Co2Ni2GeTi (P4mm)

Co2Ni2GeTi was modelled from Pd2Ni2GeSi (P4mm) by replacing Pd by Co, then replacing Si by Ti.

The geometry is from PBEsol (420 eV cutoff) under symmetry constraints. Values from the machine-learned potential MACE-MPA-0 and r2SCAN follow a separate relaxation.

Computing times, on virtual CPUs of a shared Intel Xeon server
Method | k-points | One run
PBEsol | 12×12×7 | 1.7 min on 1 CPU
r2SCAN | 12×12×7 | 85 s on 1 CPU
MACE-MPA-0 | n/a | under 1 s on 1 CPU
PBEsol+DMFT (w2dynamics) | 14×14×8 | not given
One run is the wall time to compute the 6-atom cell from scratch, at fixed geometry with those k-points, plus any analysis of its bands, orbitals and charges, which differs between methods. DMFT's k-points and times are for primitive cells, which can have fewer atoms, and one run covers its bands and all the iterations of its loop.

A machine-learned potential finds that this structure, once disturbed, distorts and gains at least 190 meV per atom. The properties listed below are for a state with no moment on Co or Ni. The density of states is a broadened average over interpolated bands, and can be 20% or more from the value at the Fermi level itself. A review of the runs doubts the density of states from r2SCAN, as a missing or small moment may come from starting with too little spin, or none.

Formation energy (eV/atom): PBEsol gives −0.152, MACE-MPA-0 gives −0.155, r2SCAN gives −0.008
Volume per atom (Å³): PBEsol gives 11.94, MACE-MPA-0 gives 12.58, r2SCAN gives 12.10
Density of states at E_F (states/eV per atom): PBEsol gives 1.08, r2SCAN gives 1.03
Highest phonon at Γ (cm⁻¹): PBEsol gives 292, MACE-MPA-0 gives 269, r2SCAN gives 306

It has no band gap in PBEsol, and the states at the Fermi level are mainly Co d and Ni d. The hybrid HSE06 in a DFT program has no result, as its relaxation didn't settle in 14 steps. Dynamical mean-field theory (PBEsol+DMFT in w2dynamics; U = 7.3 eV and J = 0.88 eV on Co d; U = 8.5 eV and J = 0.93 eV on Ni d; U = 3.7 eV and J = 0.57 eV on Ti d) describes the paramagnet at 600 K. Such results depend on U and J. The paramagnet is a Fermi liquid. It has a mass enhancement of 1.5 and no large unscreened d moment.

At 0 K, PBEsol finds it unstable against strain.

Tetragonal, P4mm (No. 99), with a = 3.484 Å, c = 5.903 Å
Ti 1b (1/2, 1/2, 0.337)
Ni 2c (0, 1/2, 0.988)
Ge 1a (0, 0, 0.659)
Co 1a (0, 0, 0.264), 1b (1/2, 1/2, 0.712)